Computed properties of ZrW3N4 (C2/m)

ZrW3N4 was derived from ZrTi3N4 (C2/m; itself made from TiN by substitution) by replacing Ti by W.

Method
The geometry is from PBEsol (420 eV cutoff) under symmetry constraints. Values from the machine-learned potential PET-OMat-S follow a separate relaxation.

Computing times, on virtual CPUs of a shared Intel Xeon (Granite Rapids) server
Method | k-points | One run
PBEsol | 14×14×8 | 6.6 min on 1 CPU
r2SCAN | 14×14×8 | 2.4 min on 2 CPUs
PET-OMat-S | n/a | under 1 s on 1 CPU
One run is the wall time to compute the 8-atom cell from scratch, at fixed geometry with those k-points, plus any analysis of its bands, orbitals and charges, which differs between methods.

A machine-learned potential finds that this structure, once disturbed, distorts and gains at least 158 meV per atom. The density of states is a broadened average over interpolated bands, and can be 20% or more from the value at the Fermi level itself.

Structure
Monoclinic, C2/m (No. 12), with a = 10.244 Å, b = 2.959 Å, c = 5.763 Å, β = 105.5°
N 4i (0.3730, 0, 0.117), 4i (0.1328, 0, 0.372)
W 4i (0.2250, 0, 0.738), 2d (0, 1/2, 1/2)
Zr 2a (0, 0, 0)

Stability
At 0 K, PBEsol finds it unstable, with imaginary vibration at the zone centre (down to 68i cm⁻¹).

Properties
Formation energy (eV/atom): PBEsol gives −0.490, PET-OMat-S gives −0.388
Volume per atom (Å³): PBEsol gives 10.52, PET-OMat-S gives 10.86
Bulk modulus (GPa): PET-OMat-S gives 293
Density of states at E_F (states/eV per atom): PBEsol gives 0.49
Highest phonon at Γ (cm⁻¹): PBEsol gives 646, PET-OMat-S gives 606

It has no band gap in PBEsol, and the states at the Fermi level are mainly W d.